Relaxed structures: Ag2HPO4

In Ag2HPO4, one Ag atom in 6 (5-fold site) was replaced by Li, Ni or Cd. All runs used one cell of 24 atoms, in which the atoms and the lattice relaxed.

Ag2HPO4 (P3112), relaxed in r2SCAN:
{"group": "P3_112", "cell": {"a": 6.321, "c": 8.621}, "sites": [["Ag", "3a", 0.0693, 0.1387, "2/3"], ["Ag", "3a", 0.3994, 0.1997, 0], ["H", "3b", 0.2962, 0.6481, 0.5], ["O", "6c", 0.1775, 0.4689, 0.8817], ["O", "6c", 0.4066, 0.1469, 0.7465], ["P", "3a", 0.0151, 0.5075, 0]]}

Ag2HPO4 (P3112), relaxed in PBEsol:
{"group": "P3_112", "cell": {"a": 6.403, "c": 8.296}, "sites": [["Ag", "3a", 0.0657, 0.1314, "2/3"], ["Ag", "3a", 0.3889, 0.1945, 0], ["H", "3b", 0.3069, 0.6534, 0.5], ["O", "6c", 0.1679, 0.4721, 0.8726], ["O", "6c", 0.4068, 0.1549, 0.7433], ["P", "3a", 0.0082, 0.5041, 0]]}

Ag2HPO4 (P3112), relaxed in r2SCAN+rVV10:
{"group": "P3_112", "cell": {"a": 6.262, "c": 8.623}, "sites": [["Ag", "3a", 0.0694, 0.1388, "2/3"], ["Ag", "3a", 0.3979, 0.199, 0], ["H", "3b", 0.2922, 0.6461, 0.5], ["O", "6c", 0.1786, 0.4661, 0.8828], ["O", "6c", 0.4078, 0.1492, 0.7476], ["P", "3a", 0.0147, 0.5073, 0]]}

Li substituting for Ag (5-fold site) in Ag2HPO4 (P3112), 1 in 6, relaxed in r2SCAN:
24
Lattice="6.3894 -0.2547 -0.0395 -3.4153 5.406 -0.0395 -0.0482 -0.0836 8.5829" pbc="T T T"
Ag 1.848 0.842 0.003
P -1.747 2.768 0.083
O 4.352 1.105 0.618
O -1.384 3.755 1.21
H -0.001 3.632 1.519
O 1.017 3.61 1.76
O 1.615 1.148 2.229
Ag 4.353 0.884 2.821
P 1.479 2.543 2.821
Li -2.125 4.624 2.821
O 2.755 3.123 3.414
O 0.324 2.41 3.883
H -0.204 3.28 4.124
O -1.002 4.417 4.433
O 4.161 0.774 5.025
Ag 3.136 3.074 5.64
P -0.329 5.225 5.56
Ag -0.139 0.781 5.858
O 2.011 0.627 6.355
O 0.435 4.279 6.525
H -0.137 3.42 7.113
O -0.595 2.495 7.701
O 3.356 2.956 7.871
Ag 2.148 4.742 8.368

Li substituting for Ag (5-fold site) in Ag2HPO4 (P3112), 1 in 6, relaxed in PBEsol:
24
Lattice="6.4321 -0.2221 -0.0503 -3.4084 5.4593 -0.0503 -0.0661 -0.1145 8.3594" pbc="T T T"
Ag 1.839 0.902 -0.025
P 4.687 2.555 0.006
O 4.432 1.134 0.59
O -1.341 3.779 1.166
H -0.013 3.67 1.437
O 1.048 3.637 1.665
O 1.648 1.164 2.141
Ag 4.375 0.915 2.736
P 1.5 2.574 2.736
Li -2.131 4.671 2.736
O 2.796 3.152 3.332
O 0.354 2.434 3.807
H -0.205 3.337 4.036
O -0.964 4.433 4.306
O 4.214 0.756 4.882
P 3.11 -0.176 5.466
Ag 3.118 3.117 5.497
Ag -0.134 0.714 5.693
O 2.014 0.685 6.158
O 0.433 4.373 6.442
H -0.155 3.454 6.916
O -0.657 2.485 7.39
O 3.328 2.96 7.674
Ag 2.228 4.806 8.139

Li substituting for Ag (5-fold site) in Ag2HPO4 (P3112), 1 in 6, relaxed in r2SCAN+rVV10:
24
Lattice="6.3046 -0.2563 -0.0325 -3.3742 5.3318 -0.0325 -0.0371 -0.0643 8.6288" pbc="T T T"
Ag 1.799 0.836 0.014
P -1.717 2.72 0.097
O 4.278 1.059 0.631
O -1.395 3.709 1.234
H -0.028 3.614 1.543
O 0.994 3.596 1.792
O 1.588 1.13 2.24
Ag 4.327 0.857 2.844
P 1.45 2.518 2.844
Li -2.122 4.58 2.844
O 2.721 3.093 3.448
O 0.288 2.373 3.896
H -0.239 3.25 4.145
O -1.004 4.386 4.453
O 4.127 0.799 5.056
P -0.309 5.159 5.591
Ag 3.081 3.057 5.674
Ag -0.114 0.81 5.9
O 2.009 0.612 6.423
O 0.474 4.18 6.506
H -0.088 3.363 7.158
O -0.514 2.468 7.81
O 3.343 2.922 7.894
Ag 2.11 4.662 8.417

Ni substituting for Ag (5-fold site) in Ag2HPO4 (P3112), 1 in 6, spin-polarized, relaxed in r2SCAN:
24
Lattice="6.5831 -0.4353 -0.1395 -3.6686 5.4835 -0.1395 -0.1824 -0.3159 8.4649" pbc="T T T"
O 3.088 2.431 -0.137
P 4.589 2.257 0.039
O 4.946 0.879 0.613
O -1.459 3.807 1.155
H -0.046 3.487 1.439
O 0.967 3.34 1.564
O 1.638 0.94 2.181
Ag 4.613 0.561 2.682
P 1.481 2.37 2.682
Ni -2.434 4.63 2.682
O 2.798 2.949 3.183
O 0.384 2.33 3.8
H -0.25 3.134 3.925
O -1.233 4.197 4.21
O 4.505 0.115 4.751
P 3.133 -0.266 5.325
O 2.231 0.948 5.501
Ag 3.169 3.091 5.667
Ag -0.065 0.802 5.993
O -0.282 4.484 6.538
H -0.884 3.525 6.915
O -1.414 2.524 7.291
Ag 1.884 4.177 7.836
Ag 1.519 0.232 8.162

Ni substituting for Ag (5-fold site) in Ag2HPO4 (P3112), 1 in 6, spin-polarized, relaxed in PBEsol:
24
Lattice="6.3831 -0.2369 -0.0998 -3.3968 5.4095 -0.0998 -0.1313 -0.2274 8.3802" pbc="T T T"
P 4.537 2.413 0.046
O 4.939 1.044 0.643
O -1.371 3.807 1.102
H -0.044 3.577 1.419
O 1.013 3.454 1.581
O 1.694 1.024 2.189
Ag 4.708 0.629 2.694
P 1.522 2.469 2.694
Ni -2.381 4.722 2.694
O 2.859 3.042 3.198
O 0.414 2.417 3.807
H -0.221 3.271 3.968
O -1.084 4.304 4.285
O 4.464 0.222 4.744
P 3.078 -0.115 5.341
O 2.229 1.144 5.563
Ag 3.206 3.255 5.582
Ag 0.037 0.832 5.901
O -0.051 4.568 6.608
H -0.648 3.57 6.884
O -1.214 2.554 7.159
Ag 2.066 4.346 7.866
Ag 1.552 0.389 8.185
O 2.892 2.291 8.205

Ni substituting for Ag (5-fold site) in Ag2HPO4 (P3112), 1 in 6, spin-polarized, relaxed in r2SCAN+rVV10:
24
Lattice="6.5213 -0.4065 -0.1413 -3.6127 5.4443 -0.1413 -0.1862 -0.3224 8.4025" pbc="T T T"
O 3.052 2.404 -0.137
P 4.555 2.256 0.027
O 4.947 0.89 0.604
O -1.441 3.793 1.131
H -0.052 3.492 1.417
O 0.967 3.341 1.546
O 1.64 0.937 2.154
Ag 4.592 0.564 2.66
P 1.473 2.365 2.66
Ni -2.425 4.615 2.66
O 2.793 2.934 3.165
O 0.375 2.315 3.773
H -0.265 3.122 3.902
O -1.221 4.174 4.188
O 4.487 0.094 4.715
P 3.109 -0.25 5.292
O 2.228 0.978 5.456
Ag 3.168 3.113 5.603
Ag -0.045 0.823 5.954
O -0.261 4.467 6.511
H -0.862 3.498 6.861
O -1.401 2.493 7.21
Ag 1.864 4.128 7.768
Ag 1.486 0.2 8.118

Cd substituting for Ag (5-fold site) in Ag2HPO4 (P3112), 1 in 6, relaxed in r2SCAN:
24
Lattice="6.3386 0.2459 -0.0719 -2.9564 5.6124 -0.0719 -0.0917 -0.1588 8.3431" pbc="T T T"
P -1.502 3.047 -0.026
Ag 2.579 5.73 0.037
O 4.344 1.915 0.384
O -1.002 3.912 1.159
H 0.352 3.788 1.409
O 1.396 3.734 1.595
O 2.065 1.327 2.18
Ag 4.696 1.124 2.709
P 1.875 2.752 2.709
Cd -2.194 5.102 2.709
O 3.204 3.3 3.238
O 0.786 2.676 3.823
H 0.216 3.554 4.009
O -0.568 4.664 4.259
O 3.835 1.033 5.035
Ag -0.352 0.654 5.382
P -0.068 5.53 5.444
Ag 3.179 3.502 5.468
O 1.66 0.57 6.182
O 0.698 4.625 6.446
H 0.117 3.662 6.881
O -0.427 2.677 7.315
O 3.565 3.871 7.58
Ag 1.786 1.089 8.293

Cd substituting for Ag (5-fold site) in Ag2HPO4 (P3112), 1 in 6, relaxed in PBEsol:
24
Lattice="6.3352 0.2618 -0.0884 -2.9409 5.6174 -0.0884 -0.1136 -0.1968 8.2188" pbc="T T T"
Ag 1.844 1.184 -0.039
Ag 2.614 5.754 0.021
O 4.342 1.902 0.334
O -0.989 3.895 1.143
H 0.316 3.789 1.36
O 1.401 3.733 1.533
O 2.083 1.31 2.123
Ag 4.683 1.128 2.651
P 1.873 2.751 2.651
Cd -2.214 5.11 2.651
O 3.226 3.289 3.18
O 0.787 2.668 3.77
H 0.195 3.579 3.943
O -0.549 4.657 4.16
O 3.842 1.037 4.968
Ag -0.358 0.607 5.282
Ag 3.215 3.559 5.342
P -0.054 5.532 5.353
O 1.636 0.578 6.083
O 0.693 4.624 6.373
H 0.107 3.639 6.761
O -0.453 2.639 7.149
O 3.522 3.845 7.438
P -1.613 2.832 8.168

Cd substituting for Ag (5-fold site) in Ag2HPO4 (P3112), 1 in 6, relaxed in r2SCAN+rVV10:
24
Lattice="6.2947 0.2356 -0.0656 -2.9434 5.5691 -0.0656 -0.0836 -0.1448 8.2908" pbc="T T T"
Ag 1.826 1.227 -0.031
P -1.5 3.023 -0.032
Ag 2.522 5.672 0.066
O 4.269 1.895 0.381
O -0.985 3.881 1.155
H 0.333 3.75 1.395
O 1.395 3.68 1.571
O 2.076 1.288 2.19
Ag 4.658 1.116 2.698
P 1.879 2.72 2.698
Cd -2.195 5.073 2.698
O 3.219 3.266 3.206
O 0.806 2.66 3.825
H 0.215 3.545 4.001
O -0.558 4.621 4.242
O 3.789 1.063 5.015
Ag -0.356 0.688 5.331
Ag 3.145 3.513 5.427
P -0.072 5.496 5.428
O 1.632 0.547 6.162
O 0.717 4.599 6.423
H 0.141 3.627 6.843
O -0.412 2.643 7.264
O 3.554 3.877 7.525
